Relaxed structures: V3B3C

Films of V3B3C with (001) faces were cut to different thicknesses. Each has the bulk's composition, and bare surfaces. Indices refer to the conventional cell of the ordered crystal (Cmcm). The in-plane lattice was held at the bulk's, and all atoms relaxed.

V3B3C (Cmcm), relaxed in PBEsol:
{"group": "Cmcm", "cell": {"a": 2.982, "b": 26.664, "c": 2.945}, "sites": [["B", "4c", 0, 0.3833, 0.25], ["B", "4c", 0, 0.419, 0.75], ["B", "4c", 0, 0.4838, 0.75], ["C", "4c", 0, 0.2126, 0.25], ["V", "4c", 0, 0.0484, 0.75], ["V", "4c", 0, 0.1402, 0.25], ["V", "4c", 0, 0.287, 0.25]]}

V3B3C (Cmcm), relaxed in r2SCAN+D3(BJ):
{"group": "Cmcm", "cell": {"a": 2.99, "b": 26.613, "c": 2.944}, "sites": [["B", "4c", 0, 0.3833, 0.25], ["B", "4c", 0, 0.4191, 0.75], ["B", "4c", 0, 0.4838, 0.75], ["C", "4c", 0, 0.2125, 0.25], ["V", "4c", 0, 0.0482, 0.75], ["V", "4c", 0, 0.14, 0.25], ["V", "4c", 0, 0.2871, 0.25]]}

The (001) surface of V3B3C (Cmcm), 4.4 Å film, relaxed in r2SCAN:
21
Lattice="13.4496 -0.0082 0 -0.3342 2.9877 0 0 0 15.945" pbc="T T F"
V 3.721 0.416 6.543
C 5.624 0.629 6.466
B 10.316 1.154 6.522
B 0.281 1.544 6.463
B 1.969 1.733 6.492
V 11.859 2.839 6.571
V 7.493 0.838 6.708
V 1.307 0.146 7.972
B 11.205 1.253 7.972
B 12.903 1.443 7.972
B 2.934 1.841 7.972
V 5.324 2.108 7.972
C 7.417 2.342 7.972
V 9.454 2.57 7.972
V 7.493 0.838 9.237
V 3.721 0.416 9.402
B 10.316 1.154 9.423
V 11.859 2.839 9.374
C 5.624 0.629 9.479
B 0.281 1.544 9.482
B 1.969 1.733 9.453

The (001) surface of V3B3C (Cmcm), 4.4 Å film, relaxed in PBEsol:
21
Lattice="13.4153 0.0001 0 -0.3315 2.9637 0 0 0 15.945" pbc="T T F"
C 5.623 0.629 6.477
B 10.277 1.149 6.521
B 0.273 1.531 6.469
B 1.966 1.72 6.5
V 3.722 0.416 6.551
V 11.822 2.823 6.577
V 7.495 0.838 6.7
V 1.295 0.145 7.972
B 11.163 1.249 7.972
B 12.861 1.438 7.972
B 2.932 1.828 7.972
V 5.333 2.097 7.972
C 7.394 2.327 7.972
V 9.414 2.553 7.972
V 7.495 0.838 9.245
V 3.722 0.416 9.394
B 10.277 1.149 9.424
B 1.966 1.72 9.445
V 11.822 2.823 9.368
C 5.623 0.629 9.468
B 0.273 1.531 9.476

The (001) surface of V3B3C (Cmcm), 4.4 Å film, relaxed in r2SCAN+D3(BJ):
21
Lattice="13.39 -0.0069 0 -0.3324 2.9719 0 0 0 15.945" pbc="T T F"
V 3.707 0.415 6.541
C 5.607 0.627 6.46
B 10.262 1.148 6.52
B 0.275 1.535 6.462
B 1.96 1.724 6.49
V 11.802 2.825 6.567
V 7.474 0.836 6.699
V 1.299 0.145 7.972
B 11.15 1.247 7.972
B 12.843 1.436 7.972
B 2.922 1.831 7.972
V 5.305 2.098 7.972
C 7.384 2.33 7.972
V 9.407 2.557 7.972
V 7.474 0.836 9.246
V 3.707 0.415 9.404
B 10.262 1.148 9.425
V 11.802 2.825 9.378
C 5.607 0.627 9.485
B 0.275 1.535 9.483
B 1.96 1.724 9.455

The (001) surface of V3B3C (Cmcm), 5.9 Å film, relaxed in r2SCAN:
28
Lattice="13.4496 -0.0082 0 -0.3342 2.9877 0 0 0 17.4175" pbc="T T F"
V 3.696 0.413 6.533
C 5.612 0.628 6.513
B 10.313 1.153 6.521
B 0.27 1.543 6.451
B 1.955 1.731 6.471
V 11.827 2.835 6.585
V 7.49 0.838 6.701
V 1.289 0.144 7.937
V 5.389 2.115 7.934
C 7.448 2.346 7.915
V 9.426 2.567 7.912
B 11.173 1.25 8.001
B 12.877 1.44 7.95
B 2.923 1.839 7.956
B 1.943 1.73 9.416
V 3.689 0.413 9.505
C 5.667 0.634 9.503
V 7.726 0.864 9.483
B 10.193 1.14 9.461
B 0.238 1.539 9.467
V 11.826 2.835 9.481
V 5.626 2.142 10.717
V 1.289 0.144 10.833
B 11.161 1.248 10.947
B 2.802 1.826 10.897
C 7.504 2.352 10.904
V 9.42 2.566 10.884
B 12.845 1.437 10.966

The (001) surface of V3B3C (Cmcm), 5.9 Å film, relaxed in PBEsol:
28
Lattice="13.4153 0.0001 0 -0.3315 2.9637 0 0 0 17.4175" pbc="T T F"
V 3.705 0.414 6.533
C 5.613 0.628 6.522
B 10.278 1.15 6.527
B 0.263 1.53 6.455
B 1.953 1.719 6.471
V 11.793 2.819 6.595
V 7.495 0.838 6.711
V 1.283 0.143 7.939
B 2.919 1.827 7.948
V 5.394 2.104 7.95
C 7.425 2.331 7.938
V 9.396 2.551 7.931
B 11.136 1.246 8.006
B 12.842 1.436 7.954
B 1.948 1.718 9.411
V 3.688 0.413 9.487
C 5.658 0.633 9.48
V 7.69 0.86 9.468
B 10.165 1.137 9.47
B 0.242 1.527 9.463
V 11.801 2.82 9.479
V 5.589 2.125 10.707
V 1.291 0.144 10.822
B 11.131 1.245 10.946
B 2.806 1.814 10.891
C 7.471 2.336 10.896
V 9.379 2.549 10.885
B 12.82 1.434 10.962

The (001) surface of V3B3C (Cmcm), 5.9 Å film, relaxed in r2SCAN+D3(BJ):
28
Lattice="13.39 -0.0069 0 -0.3324 2.9719 0 0 0 17.4175" pbc="T T F"
B 0.263 1.534 6.449
V 3.683 0.412 6.524
C 5.595 0.626 6.503
B 10.256 1.147 6.527
B 1.945 1.722 6.465
V 11.77 2.821 6.586
V 7.471 0.836 6.7
V 1.283 0.143 7.935
B 2.911 1.83 7.95
V 5.365 2.105 7.933
C 7.413 2.334 7.922
V 9.381 2.554 7.925
B 11.119 1.244 8.005
B 12.819 1.434 7.952
B 1.938 1.721 9.412
V 3.677 0.411 9.493
C 5.645 0.631 9.495
V 7.693 0.86 9.484
B 10.146 1.135 9.468
B 0.239 1.531 9.466
V 11.775 2.822 9.482
V 5.587 2.129 10.718
V 1.288 0.144 10.832
B 2.802 1.818 10.891
C 7.463 2.339 10.914
V 9.374 2.553 10.894
B 11.113 1.243 10.952
B 12.794 1.431 10.968

The (001) surface of V3B3C (Cmcm), 7.4 Å film, relaxed in r2SCAN:
35
Lattice="13.4496 -0.0082 0 -0.3342 2.9877 0 0 0 18.89" pbc="T T F"
B 0.281 1.544 6.449
V 3.715 0.416 6.533
C 5.631 0.63 6.515
B 10.317 1.154 6.514
B 1.958 1.731 6.47
V 11.831 2.836 6.585
V 7.514 0.84 6.721
B 12.884 1.441 7.941
B 2.932 1.84 7.948
C 7.445 2.345 7.948
V 9.439 2.568 7.901
V 1.297 0.145 7.95
B 11.173 1.25 7.991
V 5.382 2.115 7.956
V 3.717 0.416 9.445
C 5.639 0.631 9.445
V 7.614 0.852 9.445
B 10.203 1.141 9.445
B 0.272 1.543 9.445
B 1.975 1.733 9.445
V 11.856 2.839 9.445
V 1.297 0.145 10.94
B 11.173 1.25 10.899
B 12.884 1.441 10.949
B 2.932 1.84 10.942
V 5.382 2.115 10.934
C 7.445 2.345 10.942
V 9.439 2.568 10.989
V 7.514 0.84 12.169
V 11.831 2.836 12.305
V 3.715 0.416 12.357
C 5.631 0.63 12.375
B 10.317 1.154 12.376
B 0.281 1.544 12.441
B 1.958 1.731 12.42

The (001) surface of V3B3C (Cmcm), 7.4 Å film, relaxed in PBEsol:
35
Lattice="13.4153 0.0001 0 -0.3315 2.9637 0 0 0 18.89" pbc="T T F"
V 3.721 0.416 6.537
C 5.626 0.629 6.535
B 10.285 1.15 6.514
B 0.275 1.531 6.457
B 1.954 1.719 6.48
V 11.797 2.82 6.591
V 7.508 0.84 6.731
B 12.846 1.437 7.947
B 2.926 1.828 7.95
V 9.406 2.552 7.912
V 1.288 0.144 7.958
B 11.136 1.245 7.991
V 5.386 2.103 7.997
C 7.424 2.331 7.968
V 3.702 0.414 9.445
C 5.634 0.63 9.445
V 7.61 0.851 9.445
B 10.172 1.138 9.445
B 0.27 1.531 9.445
B 1.973 1.721 9.445
V 11.816 2.822 9.445
V 1.288 0.144 10.932
B 11.136 1.245 10.899
B 12.846 1.437 10.943
B 2.926 1.828 10.94
V 5.386 2.103 10.893
C 7.424 2.331 10.922
V 9.406 2.552 10.978
V 7.508 0.84 12.159
V 11.797 2.82 12.299
V 3.721 0.416 12.353
C 5.626 0.629 12.355
B 10.285 1.15 12.376
B 0.275 1.531 12.433
B 1.954 1.719 12.41

The (001) surface of V3B3C (Cmcm), 7.4 Å film, relaxed in r2SCAN+D3(BJ):
35
Lattice="13.39 -0.0069 0 -0.3324 2.9719 0 0 0 18.89" pbc="T T F"
V 3.702 0.414 6.531
C 5.612 0.628 6.511
B 10.263 1.148 6.516
B 0.277 1.536 6.45
B 1.949 1.723 6.471
V 11.776 2.822 6.586
V 7.492 0.838 6.719
B 12.826 1.435 7.943
B 2.921 1.831 7.95
V 9.394 2.555 7.909
V 1.29 0.144 7.955
B 11.121 1.244 7.992
V 5.36 2.104 7.961
C 7.411 2.333 7.951
V 3.702 0.414 9.445
C 5.618 0.628 9.445
V 7.588 0.849 9.445
B 10.153 1.136 9.445
B 0.27 1.535 9.445
B 1.967 1.725 9.445
V 11.8 2.824 9.445
V 1.29 0.144 10.935
B 11.121 1.244 10.898
B 12.826 1.435 10.947
B 2.921 1.831 10.94
V 5.36 2.104 10.929
C 7.411 2.333 10.939
V 9.394 2.555 10.981
V 7.492 0.838 12.171
V 11.776 2.822 12.304
V 3.702 0.414 12.359
C 5.612 0.628 12.379
B 10.263 1.148 12.374
B 0.277 1.536 12.44
B 1.949 1.723 12.419
